Relaxed structures: BaCl2

In BaCl2, every Cl atom was replaced by Br or I. Each began in the structure of BaCl2, and the atoms and the lattice relaxed within its symmetry.

BaCl2 (Pnma), relaxed in PBEsol (Quantum ESPRESSO):
{"group": "Pnma", "cell": {"a": 7.781, "b": 4.686, "c": 9.36}, "sites": [["Ba", "4c", 0.2481, 0.25, 0.8825], ["Cl", "4c", 0.0288, 0.25, 0.1698], ["Cl", "4c", 0.1426, 0.25, 0.5699]]}

BaCl2 (Pnma), relaxed in LDA (GPAW):
{"group": "Pnma", "cell": {"a": 7.634, "b": 4.595, "c": 9.249}, "sites": [["Ba", "4c", 0.2482, 0.25, 0.8792], ["Cl", "4c", 0.0331, 0.25, 0.1728], ["Cl", "4c", 0.1433, 0.25, 0.5679]]}

BaBr2 (Pnma), relaxed in PBEsol (Quantum ESPRESSO):
{"group": "Pnma", "cell": {"a": 8.166, "b": 4.91, "c": 9.853}, "sites": [["Ba", "4c", 0.2474, 0.25, 0.8821], ["Br", "4c", 0.028, 0.25, 0.1694], ["Br", "4c", 0.1429, 0.25, 0.5701]]}

BaBr2 (Pnma), relaxed in LDA (GPAW):
{"group": "Pnma", "cell": {"a": 8.042, "b": 4.823, "c": 9.747}, "sites": [["Ba", "4c", 0.2482, 0.25, 0.8789], ["Br", "4c", 0.0313, 0.25, 0.1715], ["Br", "4c", 0.1435, 0.25, 0.5683]]}

BaI2 (Pnma), relaxed in PBEsol (Quantum ESPRESSO):
{"group": "Pnma", "cell": {"a": 8.77, "b": 5.231, "c": 10.586}, "sites": [["Ba", "4c", 0.248, 0.25, 0.8799], ["I", "4c", 0.0269, 0.25, 0.1678], ["I", "4c", 0.1433, 0.25, 0.5696]]}

BaI2 (Pnma), relaxed in LDA (GPAW):
{"group": "Pnma", "cell": {"a": 8.662, "b": 5.142, "c": 10.483}, "sites": [["Ba", "4c", 0.2495, 0.25, 0.8768], ["I", "4c", 0.029, 0.25, 0.1689], ["I", "4c", 0.1438, 0.25, 0.5682]]}

BaBr2 (Pnma), held on the lattice of BaCl2, relaxed in PBEsol (Quantum ESPRESSO):
{"group": "Pnma", "cell": {"a": 7.781, "b": 4.686, "c": 9.36}, "sites": [["Ba", "4c", 0.2447, 0.25, 0.8758], ["Br", "4c", 0.0369, 0.25, 0.1771], ["Br", "4c", 0.1429, 0.25, 0.5638]]}

BaBr2 (Pnma), held on the lattice of BaCl2, relaxed in LDA (GPAW):
{"group": "Pnma", "cell": {"a": 7.633, "b": 4.595, "c": 9.25}, "sites": [["Ba", "4c", 0.2432, 0.25, 0.8748], ["Br", "4c", 0.0394, 0.25, 0.1787], ["Br", "4c", 0.1429, 0.25, 0.5633]]}
